Relaxed structures: NbMo3Se6Te2

In NbMo3Se6Te2, one Te atom in 4 (next to 1 Mo and 2 Nb) was replaced by As, Br or Bi. All runs used one cell of 24 atoms, in which the atoms and the lattice relaxed.

As substituting for Te (next to 1 Mo and 2 Nb) in NbMo3Se6Te2 (P1), 1 in 4, relaxed in r2SCAN+D3(BJ):
24
Lattice="-0.0001 6.6814 -0.0001 -1.21 -3.3407 5.747 13.6042 -1.6705 -0.0867" pbc="T T T"
Se 5.083 1.662 0.095
Se 5.083 5.019 0.094
Se 11.813 0 0.524
Se 11.683 3.341 0.463
Nb 9.905 -1.571 1.107
Nb 9.905 1.571 1.107
Mo 3.086 1.673 1.671
Mo 3.086 5.008 1.67
Se 1.282 -0.001 2.288
Se 1.278 3.341 2.287
Se 7.905 -1.691 2.711
Se 7.905 1.69 2.711
Se 4.481 0 2.957
Se 4.487 3.341 2.975
Te 11.356 -1.694 3.446
Te 11.356 1.694 3.446
Mo 9.29 0 3.923
Mo 9.248 -3.341 4.101
Mo 2.485 0 4.539
Mo 2.476 3.34 4.537
Se 0.681 -1.668 5.174
Se 0.679 1.667 5.171
As 7.153 -3.341 5.465
Te 7.021 0 5.459

As substituting for Te (next to 1 Mo and 2 Nb) in NbMo3Se6Te2 (P1), 1 in 4, relaxed in rVV10 (doubtful: it relaxed to a cell whose proportions differ from the given one's by over 8%):
24
Lattice="-0.0001 6.7886 -0.0001 -1.2282 -3.3943 5.8393 13.7517 -1.6974 -0.1001" pbc="T T T"
Se 5.146 1.688 0.096
Se 5.146 5.1 0.095
Se 11.953 0 0.519
Se 11.821 3.395 0.46
Nb 10.016 -1.597 1.127
Nb 10.016 1.597 1.127
Mo 3.114 1.7 1.697
Mo 3.114 5.088 1.696
Se 1.275 -0.001 2.323
Se 1.271 3.395 2.321
Se 7.974 -1.716 2.739
Se 7.974 1.716 2.739
Se 4.536 -0.001 3.004
Se 4.543 3.394 3.022
Te 11.501 -1.719 3.492
Te 11.502 1.719 3.492
Mo 9.393 0 3.967
Mo 9.352 -3.394 4.143
Mo 2.503 0 4.611
Mo 2.493 3.394 4.608
Se 0.666 -1.695 5.256
Se 0.664 1.694 5.253
As 7.221 -3.394 5.54
Te 7.089 0 5.541

Br substituting for Te (next to 1 Mo and 2 Nb) in NbMo3Se6Te2 (P1), 1 in 4, relaxed in r2SCAN+D3(BJ):
24
Lattice="0.0003 6.7425 0 -1.2102 -3.3713 5.7144 13.6626 -1.6851 -0.0736" pbc="T T T"
Se 5.067 1.681 0.083
Se 5.066 5.064 0.083
Se 11.782 -0.001 0.499
Se 11.84 3.371 0.529
Nb 9.977 -1.74 1.127
Nb 9.977 1.738 1.128
Mo 3.07 1.687 1.65
Mo 3.069 5.057 1.649
Se 1.269 0.001 2.257
Se 1.267 3.372 2.254
Se 7.974 -1.673 2.718
Se 7.974 1.673 2.718
Se 4.468 0.001 2.93
Se 4.47 3.373 2.938
Te 11.417 -1.688 3.455
Te 11.418 1.688 3.456
Mo 9.37 -3.372 3.962
Mo 9.37 0 4.027
Mo 2.469 0.001 4.502
Mo 2.461 3.372 4.499
Se 0.669 -1.683 5.123
Se 0.669 1.685 5.123
Br 7.268 -3.372 5.515
Te 7.05 0 5.466

Br substituting for Te (next to 1 Mo and 2 Nb) in NbMo3Se6Te2 (P1), 1 in 4, relaxed in rVV10 (doubtful: it relaxed to a cell whose proportions differ from the given one's by over 8%):
24
Lattice="0.0003 6.8549 0 -1.2285 -3.4275 5.807 13.78 -1.7131 -0.0937" pbc="T T T"
Se 5.129 1.708 0.082
Se 5.129 5.148 0.082
Se 11.894 0 0.492
Se 11.95 3.428 0.522
Nb 10.059 -1.764 1.133
Nb 10.06 1.765 1.134
Mo 3.097 1.715 1.674
Mo 3.095 5.14 1.674
Se 1.262 0.001 2.289
Se 1.259 3.427 2.286
Se 8.017 -1.702 2.743
Se 8.017 1.702 2.743
Se 4.522 0 2.975
Se 4.525 3.428 2.983
Te 11.527 -1.716 3.495
Te 11.529 1.717 3.496
Mo 9.442 -3.427 4.009
Mo 9.443 0.001 4.07
Mo 2.487 0 4.571
Mo 2.478 3.428 4.569
Se 0.654 -1.711 5.204
Se 0.653 1.712 5.203
Te 7.089 0 5.541
Br 7.304 -3.427 5.591

Bi substituting for Te (next to 1 Mo and 2 Nb) in NbMo3Se6Te2 (P1), 1 in 4, relaxed in r2SCAN+D3(BJ):
24
Lattice="0.0002 6.6488 -0.0007 -1.2028 -3.325 5.7163 14.0287 -1.662 0.0211" pbc="T T T"
Se 5.118 1.665 0.102
Se 5.118 4.983 0.101
Se 12.281 0.001 0.632
Se 12.161 3.326 0.612
Nb 10.37 -1.58 1.19
Nb 10.37 1.584 1.189
Mo 3.113 1.659 1.661
Mo 3.113 4.988 1.66
Se 1.304 -0.001 2.274
Se 1.306 3.324 2.275
Se 8.348 -1.66 2.806
Se 8.348 1.659 2.805
Se 4.529 -0.001 2.949
Se 4.524 3.324 2.943
Te 11.772 -1.679 3.543
Te 11.771 1.677 3.543
Mo 9.708 0 4.097
Mo 9.725 -3.325 4.2
Mo 2.518 -0.001 4.511
Mo 2.522 3.324 4.513
Se 0.713 -1.664 5.138
Se 0.713 1.662 5.137
Bi 7.085 -3.325 5.445
Te 7.381 0.001 5.516

Bi substituting for Te (next to 1 Mo and 2 Nb) in NbMo3Se6Te2 (P1), 1 in 4, relaxed in rVV10 (doubtful: it relaxed to a cell whose proportions differ from the given one's by over 8%):
24
Lattice="0.0006 6.761 -0.0002 -1.2246 -3.3808 5.8047 14.1654 -1.6891 -0.0028" pbc="T T T"
Se 5.181 1.694 0.105
Se 5.182 5.068 0.104
Se 12.418 0.001 0.621
Se 12.295 3.381 0.6
Nb 10.474 -1.607 1.183
Nb 10.473 1.609 1.182
Mo 3.138 1.688 1.686
Mo 3.139 5.074 1.686
Se 1.294 0 2.305
Se 1.297 3.381 2.306
Se 8.412 -1.687 2.822
Se 8.412 1.689 2.821
Se 4.584 0 2.995
Se 4.577 3.381 2.989
Te 11.898 -1.705 3.576
Te 11.899 1.706 3.575
Mo 9.795 0.002 4.137
Mo 9.815 -3.38 4.242
Mo 2.534 0 4.579
Mo 2.537 3.381 4.582
Se 0.695 -1.691 5.214
Se 0.695 1.692 5.214
Bi 7.122 -3.382 5.515
Te 7.43 0.001 5.581
